Relaxed structures: Cu2HgGeS4

Biaxial strain was applied to Cu2HgGeS4 in the (001) plane. Positive strain is tensile. The atoms and the rest of the lattice relaxed, so that the only stress is the imposed one.

Cu2HgGeS4 (I-42m), -2% biaxial strain in the (001) plane, relaxed in r2SCAN (VASP):
{"group": "I-42m", "cell": {"a": 5.399, "c": 10.772}, "sites": [["Cu", "4d", 0, 0.5, 0.25], ["Ge", "2b", 0, 0, 0.5], ["Hg", "2a", 0, 0, 0], ["S", "8i", 0.2254, 0.2254, 0.3656]]}

Cu2HgGeS4 (I-42m), -2% biaxial strain in the (001) plane, relaxed in PBEsol (VASP):
{"group": "I-42m", "cell": {"a": 5.353, "c": 10.741}, "sites": [["Cu", "4d", 0, 0.5, 0.25], ["Ge", "2b", 0, 0, 0.5], ["Hg", "2a", 0, 0, 0], ["S", "8i", 0.2274, 0.2274, 0.3642]]}

Cu2HgGeS4 (I-42m), -1% biaxial strain in the (001) plane, relaxed in r2SCAN (VASP):
{"group": "I-42m", "cell": {"a": 5.454, "c": 10.632}, "sites": [["Cu", "4d", 0, 0.5, 0.25], ["Ge", "2b", 0, 0, 0.5], ["Hg", "2a", 0, 0, 0], ["S", "8i", 0.2251, 0.2251, 0.3653]]}

Cu2HgGeS4 (I-42m), -1% biaxial strain in the (001) plane, relaxed in PBEsol (VASP):
{"group": "I-42m", "cell": {"a": 5.408, "c": 10.6}, "sites": [["Cu", "4d", 0, 0.5, 0.25], ["Ge", "2b", 0, 0, 0.5], ["Hg", "2a", 0, 0, 0], ["S", "8i", 0.2272, 0.2272, 0.3638]]}

Cu2HgGeS4 (I-42m), +1% biaxial strain in the (001) plane, relaxed in r2SCAN (VASP):
{"group": "I-42m", "cell": {"a": 5.564, "c": 10.351}, "sites": [["Cu", "4d", 0, 0.5, 0.25], ["Ge", "2b", 0, 0, 0.5], ["Hg", "2a", 0, 0, 0], ["S", "8i", 0.2244, 0.2244, 0.3645]]}

Cu2HgGeS4 (I-42m), +1% biaxial strain in the (001) plane, relaxed in PBEsol (VASP):
{"group": "I-42m", "cell": {"a": 5.517, "c": 10.316}, "sites": [["Cu", "4d", 0, 0.5, 0.25], ["Ge", "2b", 0, 0, 0.5], ["Hg", "2a", 0, 0, 0], ["S", "8i", 0.2267, 0.2267, 0.363]]}

Cu2HgGeS4 (I-42m), +2% biaxial strain in the (001) plane, relaxed in r2SCAN (VASP):
{"group": "I-42m", "cell": {"a": 5.619, "c": 10.211}, "sites": [["Cu", "4d", 0, 0.5, 0.25], ["Ge", "2b", 0, 0, 0.5], ["Hg", "2a", 0, 0, 0], ["S", "8i", 0.2241, 0.2241, 0.3641]]}

Cu2HgGeS4 (I-42m), +2% biaxial strain in the (001) plane, relaxed in PBEsol (VASP):
{"group": "I-42m", "cell": {"a": 5.572, "c": 10.172}, "sites": [["Cu", "4d", 0, 0.5, 0.25], ["Ge", "2b", 0, 0, 0.5], ["Hg", "2a", 0, 0, 0], ["S", "8i", 0.2264, 0.2264, 0.3626]]}

Cu2HgGeS4 (I-42m), +2% biaxial strain in the (001) plane, other dimensions held, relaxed in r2SCAN (VASP):
{"group": "I-42m", "cell": {"a": 5.619, "c": 10.492}, "sites": [["Cu", "4d", 0, 0.5, 0.25], ["Ge", "2b", 0, 0, 0.5], ["Hg", "2a", 0, 0, 0], ["S", "8i", 0.2239, 0.2239, 0.3651]]}

Cu2HgGeS4 (I-42m), +2% biaxial strain in the (001) plane, other dimensions held, relaxed in PBEsol (VASP):
{"group": "I-42m", "cell": {"a": 5.572, "c": 10.458}, "sites": [["Cu", "4d", 0, 0.5, 0.25], ["Ge", "2b", 0, 0, 0.5], ["Hg", "2a", 0, 0, 0], ["S", "8i", 0.2264, 0.2264, 0.3634]]}
